Relaxed structures: IrPd3Ni4Si8

One point defect at a time was put into IrPd3Ni4Si8: Pd vacancy (next to 2 Ni, 2 Pd and 6 Si); Pd interstitial. The perfect cell has 32 atoms. Its lattice was held, and the atoms relaxed.

IrPd3Ni4Si8 (Cm), relaxed in r2SCAN:
{"group": "Cm", "cell": {"a": 11.786, "b": 6.787, "c": 5.329, "beta": 90.29}, "sites": [["Ir", "2a", 0.4744, 0.5, 0.0031], ["Ni", "2a", 0.0282, 0.5, 0.5065], ["Ni", "2a", 0.0307, 0, 0.5078], ["Ni", "4b", 0.2205, 0.2533, 0.4943], ["Pd", "2a", 0.4719, 0, 0.002], ["Pd", "4b", 0.2768, 0.2467, 0.9971], ["Si", "2a", 0.1613, 0, 0.1989], ["Si", "2a", 0.1624, 0.5, 0.2001], ["Si", "2a", 0.335, 0, 0.6549], ["Si", "2a", 0.3379, 0.5, 0.668], ["Si", "4b", 0.0863, 0.2488, 0.8039], ["Si", "4b", 0.4155, 0.2549, 0.3341]]}

IrPd3Ni4Si8 (Cm), relaxed in PBEsol:
{"group": "Cm", "cell": {"a": 11.711, "b": 6.774, "c": 5.315, "beta": 90.35}, "sites": [["Ir", "2a", 0.0266, 0, 0.9955], ["Ni", "2a", 0.4686, 0.5, 0.4907], ["Ni", "2a", 0.4709, 0, 0.4921], ["Ni", "4b", 0.2803, 0.2467, 0.507], ["Pd", "2a", 0.0288, 0.5, 0.996], ["Pd", "4b", 0.2224, 0.2537, 0.0046], ["Si", "2a", 0.1638, 0, 0.3317], ["Si", "2a", 0.1661, 0.5, 0.3438], ["Si", "2a", 0.3366, 0, 0.8008], ["Si", "2a", 0.338, 0.5, 0.801], ["Si", "4b", 0.0834, 0.2456, 0.6663], ["Si", "4b", 0.4142, 0.2509, 0.1963]]}

A neutral Pd vacancy (next to 2 Ni, 2 Pd and 6 Si) in IrPd3Ni4Si8 (Cm), 32-atom cell, relaxed in r2SCAN:
31
Lattice="0 6.7874 0 -5.8793 -3.3937 5.3148 5.9062 3.3937 5.3441" pbc="T T T"
Si 1.015 1.648 1.781
Si 1.015 5.139 1.781
Ni -2.586 1.745 2.636
Ni -2.586 5.043 2.636
Ni -0.365 0 2.723
Ni -0.291 3.394 2.687
Si 1.897 3.394 3.545
Si 1.906 6.787 3.585
Si -0.929 1.82 4.315
Si -0.929 4.967 4.315
Pd -3.238 -1.707 5.302
Pd -5.551 0 5.319
Pd -3.238 1.707 5.302
Pd 2.596 1.78 5.319
Ir -5.599 3.394 5.335
Pd 2.596 5.007 5.319
Ir 0.29 6.787 5.349
Si -1.693 3.394 6.289
Si -1.925 0 6.395
Si 3.994 3.394 6.435
Si 3.968 6.787 6.386
Si 0.956 1.681 7.073
Si 0.956 5.106 7.073
Ni -0.368 0 8.04
Ni -2.582 1.747 7.955
Ni -0.276 3.394 8.031
Ni -2.582 5.04 7.955
Si 2.005 3.394 8.825
Si 1.893 6.787 8.874
Si -1.014 1.691 9.621
Si -1.014 5.097 9.621

A neutral Pd vacancy (next to 2 Ni, 2 Pd and 6 Si) in IrPd3Ni4Si8 (Cm), 32-atom cell, relaxed in PBEsol:
31
Lattice="0 6.7736 0 -5.8391 -3.3868 5.2975 5.8715 3.3868 5.3331" pbc="T T T"
Si 0.997 1.646 1.771
Si 0.997 5.127 1.771
Ni -2.553 1.743 2.624
Ni -2.553 5.031 2.624
Ni -0.369 0 2.729
Ni -0.302 3.387 2.674
Si 1.882 3.387 3.543
Si 1.918 6.774 3.58
Si -0.903 1.823 4.306
Si -0.903 4.951 4.306
Pd -3.219 -1.71 5.277
Pd -5.503 0 5.312
Pd -3.219 1.71 5.277
Pd 2.569 1.786 5.3
Ir -5.549 3.387 5.323
Pd 2.569 4.987 5.3
Ir 0.303 6.774 5.342
Si -1.688 3.387 6.281
Si -1.917 0 6.37
Si 3.967 3.387 6.425
Si 3.928 6.774 6.361
Si 0.936 1.694 7.048
Si 0.936 5.08 7.048
Ni -2.553 1.742 7.924
Ni -2.553 5.032 7.924
Ni -0.367 0 8.022
Ni -0.282 3.387 8.029
Si 2.017 3.387 8.819
Si 1.901 6.774 8.846
Si -0.999 1.687 9.596
Si -0.999 5.087 9.596

A neutral Pd interstitial in IrPd3Ni4Si8 (Cm), 32-atom cell, relaxed in r2SCAN:
33
Lattice="0 6.7874 0 -5.8793 -3.3937 5.3148 5.9062 3.3937 5.3441" pbc="T T T"
Si 1.009 5.074 1.745
Si 1.016 1.612 1.753
Pd -2.621 1.551 2.543
Ni -2.639 5.101 2.535
Ni -0.32 -0.042 2.607
Ni -0.235 3.334 2.589
Si 1.957 3.346 3.464
Si 1.948 6.724 3.508
Si -0.931 5.19 4.112
Si -0.856 1.543 4.202
Ni -2.003 3.364 4.245
Pd 2.622 5.03 5.245
Pd -3.338 -1.582 5.298
Pd -5.633 -0.044 5.291
Pd -3.331 1.481 5.296
Pd 2.614 1.647 5.254
Ir -5.593 3.344 5.285
Pd 0.373 3.377 5.311
Ir 0.346 6.71 5.331
Si 4.012 3.291 6.26
Si 3.979 6.774 6.348
Si -1.869 -0.05 6.356
Si -2.012 3.337 6.448
Si 0.974 1.641 7.043
Si 0.904 5.043 7.059
Ni -2.564 1.641 7.93
Ni -2.572 5.038 7.931
Ni -0.37 -0.029 8.005
Ni -0.387 3.324 8.002
Si 1.816 3.27 8.799
Si 1.827 6.803 8.837
Si -1.028 1.628 9.601
Si -1.004 5.06 9.562

A neutral Pd interstitial in IrPd3Ni4Si8 (Cm), 32-atom cell, relaxed in PBEsol:
33
Lattice="0 6.7736 0 -5.8391 -3.3868 5.2975 5.8715 3.3868 5.3331" pbc="T T T"
Si 1 1.611 1.746
Si 0.999 5.062 1.737
Pd -2.595 1.547 2.529
Ni -2.611 5.091 2.519
Ni -0.323 -0.045 2.602
Ni -0.239 3.333 2.585
Si 1.955 3.34 3.462
Si 1.957 6.71 3.503
Si -0.926 5.187 4.116
Si -0.841 1.534 4.196
Ni -1.989 3.354 4.223
Pd 2.589 1.649 5.232
Pd 2.602 5.015 5.229
Pd -3.316 -1.583 5.276
Pd -5.587 -0.045 5.286
Pd -3.31 1.478 5.268
Ir -5.537 3.336 5.275
Pd 0.37 3.375 5.303
Ir 0.365 6.694 5.329
Si 3.986 3.283 6.243
Si -1.856 -0.05 6.335
Si 3.943 6.761 6.333
Si -2.009 3.33 6.425
Si 0.955 1.647 7.019
Si 0.891 5.026 7.045
Ni -2.534 1.633 7.901
Ni -2.543 5.032 7.903
Ni -0.374 -0.026 7.994
Ni -0.392 3.314 7.988
Si 1.818 3.264 8.782
Si 1.821 6.788 8.797
Si -0.984 5.047 9.536
Si -1.008 1.626 9.578
